Relaxed structures: In2Al3As5

Biaxial strain was applied to In2Al3As5 in the (0001) plane. Positive strain is tensile. Indices refer to the conventional cell of the ordered crystal (R3m). On the cubic axes of the simpler crystal in which Al and In aren't told apart, (0001) is of the type {111}. The atoms and the rest of the lattice relaxed, so that the only stress is the imposed one.

In2Al3As5 (R3m), -1.5% biaxial strain in the (0001) plane, relaxed in PBEsol (VASP):
{"group": "R3m", "cell": {"a": 4.069, "c": 51.075}, "sites": [["Al", "3a", 0, 0, 0.2014], ["Al", "3a", 0, 0, 0.4], ["Al", "3a", 0, 0, 0.5985], ["As", "3a", 0, 0, 0.1535], ["As", "3a", 0, 0, 0.3521], ["As", "3a", 0, 0, 0.5502], ["As", "3a", 0, 0, 0.7486], ["As", "3a", 0, 0, 0.9472], ["In", "3a", 0, 0, 0.8], ["In", "3a", 0, 0, 0.9986]]}

In2Al3As5 (R3m), -3% biaxial strain in the (0001) plane, relaxed in PBEsol (VASP):
{"group": "R3m", "cell": {"a": 4.007, "c": 51.534}, "sites": [["Al", "3a", 0, 0, 0.4018], ["Al", "3a", 0, 0, 0.6002], ["Al", "3a", 0, 0, 0.7988], ["As", "3a", 0, 0, 0.0526], ["As", "3a", 0, 0, 0.2512], ["As", "3a", 0, 0, 0.4495], ["As", "3a", 0, 0, 0.6476], ["As", "3a", 0, 0, 0.8462], ["In", "3a", 0, 0, 0.0018], ["In", "3a", 0, 0, 0.2003]]}

In2Al3As5 (R3m), -4.5% biaxial strain in the (0001) plane, relaxed in PBEsol (VASP):
{"group": "R3m", "cell": {"a": 3.945, "c": 52.008}, "sites": [["Al", "3a", 0, 0, 0.2009], ["Al", "3a", 0, 0, 0.3995], ["Al", "3a", 0, 0, 0.598], ["As", "3a", 0, 0, 0.1541], ["As", "3a", 0, 0, 0.3527], ["As", "3a", 0, 0, 0.5508], ["As", "3a", 0, 0, 0.7491], ["As", "3a", 0, 0, 0.9477], ["In", "3a", 0, 0, 0.7994], ["In", "3a", 0, 0, 0.9979]]}

In2Al3As5 (R3m), -4.5% biaxial strain in the (0001) plane, other dimensions held, relaxed in PBEsol (VASP):
{"group": "R3m", "cell": {"a": 3.945, "c": 50.629}, "sites": [["Al", "3a", 0, 0, 0.2013], ["Al", "3a", 0, 0, 0.3998], ["Al", "3a", 0, 0, 0.5982], ["As", "3a", 0, 0, 0.154], ["As", "3a", 0, 0, 0.3525], ["As", "3a", 0, 0, 0.5505], ["As", "3a", 0, 0, 0.7488], ["As", "3a", 0, 0, 0.9473], ["In", "3a", 0, 0, 0.7995], ["In", "3a", 0, 0, 0.998]]}
